Relaxed structures: Al4As3F3

Films of Al4As3F3 with (010) faces were cut to different thicknesses. Each has the bulk's composition, and bare surfaces. Indices refer to the conventional cell of the ordered crystal (Cm). The in-plane lattice was held at the bulk's, and all atoms relaxed.

The (010) surface of Al4As3F3 (Cm), 4.0 Å film, relaxed in PBE (VASP):
20
Lattice="7.02 -0.0006 0 -0.1964 13.3937 0 0 0 14.9821" pbc="T T F"
As 5.872 5.527 6.033
As 4.126 9.374 5.981
F 0.586 8.398 6.32
F 6.306 1.326 6.4
As 2.338 12.975 6.567
F 1.567 3.277 6.883
Al 5.877 7.862 6.929
Al 0.919 4.979 7.116
Al 2.204 8.458 7.183
Al 4.227 11.487 7.228
Al 2.302 1.761 7.799
Al 4.325 4.79 7.754
Al 0.821 11.676 7.866
Al 5.975 1.165 8.053
F 1.469 9.974 8.1
As 2.436 6.278 8.415
F 6.207 8.022 8.582
F 0.684 1.701 8.662
As 5.774 12.224 8.949
As 4.224 2.677 9.001

The (010) surface of Al4As3F3 (Cm), 5.9 Å film, relaxed in PBE (VASP):
30
Lattice="7.02 -0.0006 0 -0.1964 13.3937 0 0 0 16.9642" pbc="T T F"
F 0.22 8.556 6.004
F 1.726 3.274 6.173
As 5.701 5.39 6.221
As 3.736 8.999 6.189
As 2.002 12.604 6.208
Al 5.88 7.84 6.7
Al 4.05 11.315 6.756
Al 2.139 1.597 6.869
Al 0.903 4.819 6.981
F 0.228 1.504 7.217
Al 5.991 1.1 8.482
As 3.895 2.487 8.482
F 0.641 3.733 8.482
Al 4.689 5.001 8.482
As 2.425 6.145 8.482
F 6.262 8.055 8.482
Al 2.85 8.701 8.482
F 1.471 10 8.482
Al 1.21 11.803 8.482
As 5.71 12.081 8.482
F 0.228 1.504 9.748
Al 0.903 4.819 9.983
Al 2.139 1.597 10.095
Al 4.05 11.315 10.208
Al 5.88 7.84 10.264
As 5.701 5.39 10.743
F 1.726 3.274 10.791
As 3.736 8.999 10.775
As 2.002 12.604 10.756
F 0.22 8.556 10.961

The (010) surface of Al4As3F3 (Cm), 7.9 Å film, relaxed in PBE (VASP):
40
Lattice="7.02 -0.0006 0 -0.1964 13.3937 0 0 0 18.9463" pbc="T T F"
As 4.124 9.127 5.97
As 2.135 12.835 6.211
As 5.74 5.476 6.267
F 1.636 3.283 6.422
F 5.834 1.513 6.584
F 0.787 8.332 6.739
Al 4.146 11.45 6.776
Al 0.904 4.859 6.993
Al 6.06 7.872 6.989
Al 2.254 1.689 7.283
Al 2.493 8.643 7.795
F 0.703 1.752 8.238
Al 5.895 1.233 8.277
F 1.486 10.17 8.264
Al 1.2 11.968 8.304
Al 4.6 4.852 8.414
As 2.396 6.093 8.467
As 5.76 12.177 8.459
F 6.221 8.096 8.743
As 3.863 2.51 8.879
As 3.764 9.207 10.067
F 6.319 1.4 10.203
As 5.858 5.48 10.487
Al 4.502 11.549 10.532
As 2.298 12.79 10.48
Al 1.299 5.272 10.643
F 1.584 3.474 10.682
Al 5.796 7.93 10.669
F 0.605 8.449 10.709
Al 2.591 1.946 11.151
Al 2.156 8.386 11.663
Al 6.158 1.175 11.957
Al 0.806 11.556 11.954
F 0.885 1.636 12.208
Al 4.245 4.754 12.171
F 5.736 8.209 12.363
F 1.538 9.98 12.524
As 2.233 6.138 12.736
As 5.642 12.173 12.679
As 4.223 2.43 12.976
